Relaxed structures: KLi2SbSe4

In KLi2SbSe4, a fraction x of the Se atoms was replaced by S. Every composition used one cell of 8 atoms with 4 of these sites, and the atoms and the lattice relaxed.

KLi2SbSe4 (I-42m), relaxed in r2SCAN+D3(BJ) (our DFT code):
{"group": "I-42m", "cell": {"a": 7.02, "c": 8.643}, "sites": [["K", "2a", 0, 0, 0], ["Li", "4d", 0, 0.5, 0.25], ["Sb", "2b", 0, 0, 0.5], ["Se", "8i", 0.2049, 0.2049, 0.3354]]}

KLi2SbSe4 (I-42m), relaxed in mBEEF (VASP):
{"group": "I-42m", "cell": {"a": 6.991, "c": 9.145}, "sites": [["K", "2a", 0, 0, 0], ["Li", "4d", 0, 0.5, 0.25], ["Sb", "2b", 0, 0, 0.5], ["Se", "8i", 0.2033, 0.2033, 0.3405]]}

KLi2SbSe2S2 (Fmm2), relaxed in PBEsol (our DFT code):
{"group": "Fmm2", "cell": {"a": 9.566, "b": 9.769, "c": 8.516}, "sites": [["K", "4a", 0, 0, 0.9909], ["Li", "8b", 0.25, 0.25, 0.2685], ["S", "8d", 0.1998, 0, 0.3306], ["Sb", "4a", 0, 0, 0.4925], ["Se", "8c", 0, 0.209, 0.6592]]}

KLi2SbSe2S2 (Fmm2), relaxed in r2SCAN+D3(BJ) (our DFT code):
{"group": "Fmm2", "cell": {"a": 9.563, "b": 9.811, "c": 8.487}, "sites": [["K", "4a", 0, 0, 0.9923], ["Li", "8b", 0.25, 0.25, 0.268], ["S", "8d", 0.1997, 0, 0.3322], ["Sb", "4a", 0, 0, 0.4924], ["Se", "8c", 0, 0.2079, 0.6575]]}

KLi2SbSe2S2 (Fmm2), relaxed in mBEEF (VASP):
{"group": "Fmm2", "cell": {"a": 9.595, "b": 9.689, "c": 9.012}, "sites": [["K", "4a", 0, 0, 0.9867], ["Li", "8b", 0.25, 0.25, 0.2625], ["S", "8d", 0.1971, 0, 0.3415], ["Sb", "4a", 0, 0, 0.4946], ["Se", "8c", 0, 0.2074, 0.6553]]}

KLi2SbSeS3 (Cm), relaxed in PBEsol (our DFT code):
{"group": "Cm", "cell": {"a": 8.456, "b": 9.487, "c": 6.359, "beta": 130.91}, "sites": [["K", "2a", 0.0043, 0, 0.0151], ["Li", "4b", 0.0093, 0.2592, 0.4995], ["S", "2a", 0.4564, 0, 0.5917], ["S", "4b", 0.3307, 0.2015, 0.9939], ["Sb", "2a", 0.4916, 0, 0.9909], ["Se", "2a", 0.3678, 0.5, 0.4155]]}

KLi2SbS4 (I-42m), relaxed in PBEsol (our DFT code):
{"group": "I-42m", "cell": {"a": 6.672, "c": 8.363}, "sites": [["K", "2a", 0, 0, 0], ["Li", "4d", 0, 0.5, 0.25], ["S", "8i", 0.2029, 0.2029, 0.3371], ["Sb", "2b", 0, 0, 0.5]]}

KLi2SbS4 (I-42m), relaxed in r2SCAN+D3(BJ) (our DFT code):
{"group": "I-42m", "cell": {"a": 6.685, "c": 8.327}, "sites": [["K", "2a", 0, 0, 0], ["Li", "4d", 0, 0.5, 0.25], ["S", "8i", 0.2023, 0.2023, 0.3385], ["Sb", "2b", 0, 0, 0.5]]}

KLi2SbS4 (I-42m), relaxed in mBEEF (VASP):
{"group": "I-42m", "cell": {"a": 6.675, "c": 8.807}, "sites": [["K", "2a", 0, 0, 0], ["Li", "4d", 0, 0.5, 0.25], ["S", "8i", 0.2001, 0.2001, 0.3443], ["Sb", "2b", 0, 0, 0.5]]}
